Relaxed structures: Mg2CdZnO4

In Mg2CdZnO4, every O atom was replaced by S or Se. Each began in the structure of Mg2CdZnO4, and the atoms and the lattice relaxed within its symmetry.

Mg2CdZnO4 (Cm), relaxed in LDA (VASP):
{"group": "Cm", "cell": {"a": 11.964, "b": 3.311, "c": 5.711, "beta": 118.2}, "sites": [["Cd", "2a", 0.0044, 0, 0.3331], ["Mg", "2a", 0.2426, 0, 0.9148], ["Mg", "2a", 0.4953, 0, 0.8327], ["O", "2a", 0.1854, 0.5, 0.0227], ["O", "2a", 0.2091, 0, 0.5385], ["O", "2a", 0.425, 0, 0.0731], ["O", "2a", 0.4427, 0.5, 0.6302], ["Zn", "2a", 0.2561, 0.5, 0.4154]]}

Mg2CdZnO4 (Cm), relaxed in HSE06 (our DFT code):
{"group": "Cm", "cell": {"a": 12.071, "b": 3.348, "c": 5.793, "beta": 118.21}, "sites": [["Cd", "2a", 0.002, 0, 0.3304], ["Mg", "2a", 0.2433, 0, 0.9137], ["Mg", "2a", 0.496, 0, 0.8333], ["O", "2a", 0.1868, 0.5, 0.0234], ["O", "2a", 0.2067, 0, 0.5379], ["O", "2a", 0.4261, 0, 0.0733], ["O", "2a", 0.4438, 0.5, 0.6308], ["Zn", "2a", 0.2559, 0.5, 0.4179]]}

Mg2CdZnO4 (Cm), relaxed in BLYP+D3 (SIESTA):
{"group": "Cm", "cell": {"a": 12.297, "b": 3.406, "c": 5.859, "beta": 117.93}, "sites": [["Cd", "2a", 0.004, 0, 0.3286], ["Mg", "2a", 0.242, 0, 0.9155], ["Mg", "2a", 0.4955, 0, 0.8328], ["O", "2a", 0.1849, 0.5, 0.022], ["O", "2a", 0.2078, 0, 0.5398], ["O", "2a", 0.4238, 0, 0.0704], ["O", "2a", 0.4445, 0.5, 0.6322], ["Zn", "2a", 0.258, 0.5, 0.4194]]}

Mg2CdZnS4 (Cm), relaxed in PBEsol (our DFT code):
{"group": "Cm", "cell": {"a": 14.641, "b": 3.978, "c": 6.89, "beta": 117.72}, "sites": [["Cd", "2a", 0.4934, 0.5, 0.3267], ["Mg", "2a", 0.0026, 0.5, 0.8368], ["Mg", "2a", 0.2519, 0.5, 0.423], ["S", "2a", 0.0651, 0.5, 0.2276], ["S", "2a", 0.0666, 0, 0.7363], ["S", "2a", 0.2997, 0.5, 0.122], ["S", "2a", 0.3127, 0, 0.6571], ["Zn", "2a", 0.2473, 0, 0.9099]]}

Mg2CdZnS4 (Cm), relaxed in LDA (VASP):
{"group": "Cm", "cell": {"a": 14.518, "b": 3.938, "c": 6.824, "beta": 117.65}, "sites": [["Cd", "2a", 0.4932, 0.5, 0.3266], ["Mg", "2a", 0.0022, 0.5, 0.8363], ["Mg", "2a", 0.2521, 0.5, 0.4231], ["S", "2a", 0.0655, 0.5, 0.2273], ["S", "2a", 0.0669, 0, 0.7368], ["S", "2a", 0.2995, 0.5, 0.1217], ["S", "2a", 0.3128, 0, 0.6575], ["Zn", "2a", 0.2472, 0, 0.91]]}

Mg2CdZnS4 (Cm), relaxed in HSE06 (our DFT code):
{"group": "Cm", "cell": {"a": 14.741, "b": 4.009, "c": 6.942, "beta": 117.83}, "sites": [["Cd", "2a", 0.495, 0.5, 0.3276], ["Mg", "2a", 0.0019, 0.5, 0.8364], ["Mg", "2a", 0.252, 0.5, 0.4224], ["S", "2a", 0.065, 0, 0.737], ["S", "2a", 0.0658, 0.5, 0.226], ["S", "2a", 0.3005, 0.5, 0.1251], ["S", "2a", 0.3123, 0, 0.6545], ["Zn", "2a", 0.247, 0, 0.9103]]}

Mg2CdZnS4 (Cm), relaxed in BLYP+D3 (SIESTA):
{"group": "Cm", "cell": {"a": 14.863, "b": 4.022, "c": 6.954, "beta": 117.65}, "sites": [["Cd", "2a", 0.4956, 0.5, 0.3291], ["Mg", "2a", 0.0001, 0.5, 0.833], ["Mg", "2a", 0.2505, 0.5, 0.4212], ["S", "2a", 0.0653, 0, 0.7405], ["S", "2a", 0.0663, 0.5, 0.2233], ["S", "2a", 0.3017, 0.5, 0.129], ["S", "2a", 0.3123, 0, 0.6516], ["Zn", "2a", 0.2477, 0, 0.9117]]}

Mg2CdZnSe4 (Cm), relaxed in LDA (VASP):
{"group": "Cm", "cell": {"a": 15.257, "b": 4.126, "c": 7.155, "beta": 117.66}, "sites": [["Cd", "2a", 0.4933, 0.5, 0.3269], ["Mg", "2a", 0.0018, 0.5, 0.8351], ["Mg", "2a", 0.2513, 0.5, 0.4224], ["Se", "2a", 0.0646, 0.5, 0.2274], ["Se", "2a", 0.0673, 0, 0.736], ["Se", "2a", 0.3007, 0.5, 0.1235], ["Se", "2a", 0.3127, 0, 0.6572], ["Zn", "2a", 0.2477, 0, 0.9108]]}

Mg2CdZnSe4 (Cm), relaxed in BLYP+D3 (SIESTA):
{"group": "Cm", "cell": {"a": 15.51, "b": 4.202, "c": 7.269, "beta": 117.73}, "sites": [["Cd", "2a", 0.4945, 0.5, 0.3268], ["Mg", "2a", 0.0011, 0.5, 0.8345], ["Mg", "2a", 0.2513, 0.5, 0.4235], ["Se", "2a", 0.0644, 0, 0.7368], ["Se", "2a", 0.0661, 0.5, 0.2252], ["Se", "2a", 0.3012, 0.5, 0.1291], ["Se", "2a", 0.3131, 0, 0.6526], ["Zn", "2a", 0.2476, 0, 0.911]]}
